Relaxed structures: Si3N4

In Si3N4, one Si atom in 12 was replaced by Al, Ge or In. All runs used one cell of 28 atoms, in which the atoms and the lattice relaxed.

Ge substituting for Si in Si3N4 (P63/m), 1 in 12, relaxed in PBEsol (VASP):
28
Lattice="0 0 -5.8496 -3.8298 -6.6438 0 -7.6534 -0.0036 0" pbc="T T T"
N -5.257 -0.157 -5.181
Si -6.274 -5.492 -5.12
Si -9.262 -5.08 -5.132
N -4.861 -4.461 -5.117
N -7.654 -4.436 -5.126
Si -7.441 -2.716 -5.128
N -1.373 -1.99 -5.129
N -6.252 -6.453 -3.656
N -10.095 -4.672 -3.656
Si -4.038 -3.973 -3.656
N -3.762 -2.267 -3.656
N -6.666 -2.243 -3.656
Si -2.193 -1.546 -3.656
Ge -5.201 -1.147 -3.656
Si -6.274 -5.492 -2.192
Si -9.262 -5.08 -2.18
N -4.861 -4.461 -2.195
N -7.654 -4.436 -2.186
Si -7.441 -2.716 -2.184
N -1.373 -1.99 -2.183
N -5.257 -0.157 -2.131
N -6.236 -6.448 -0.731
N -10.104 -4.601 -0.731
Si -4.062 -3.932 -0.731
N -6.614 -2.214 -0.731
N -3.843 -2.205 -0.731
Si -2.231 -1.541 -0.731
Si -5.225 -1.157 -0.731

In substituting for Si in Si3N4 (P63/m), 1 in 12, spin-polarized, relaxed in PBEsol (VASP):
28
Lattice="0 0 -5.9167 -3.8257 -6.7392 0 -7.695 0.0251 0" pbc="T T T"
N -5.346 -0.062 -5.364
Si -6.284 -5.552 -5.183
Si -9.312 -5.129 -5.225
N -7.686 -4.502 -5.222
N -4.858 -4.511 -5.175
Si -7.502 -2.768 -5.202
N -1.354 -1.974 -5.215
N -6.252 -6.533 -3.698
N -10.106 -4.791 -3.698
Si -3.99 -4.08 -3.698
N -6.814 -2.401 -3.698
N -3.599 -2.42 -3.698
Si -2.125 -1.554 -3.698
In -5.185 -1.152 -3.698
Si -6.284 -5.552 -2.213
Si -9.312 -5.129 -2.17
N -7.686 -4.502 -2.174
N -4.858 -4.511 -2.221
Si -7.502 -2.768 -2.194
N -1.354 -1.974 -2.181
N -5.346 -0.062 -2.031
N -6.226 -6.512 -0.74
N -10.142 -4.518 -0.74
Si -4.078 -3.937 -0.74
N -6.643 -2.28 -0.74
N -3.887 -2.178 -0.74
Si -2.242 -1.519 -0.74
Si -5.316 -1.127 -0.74
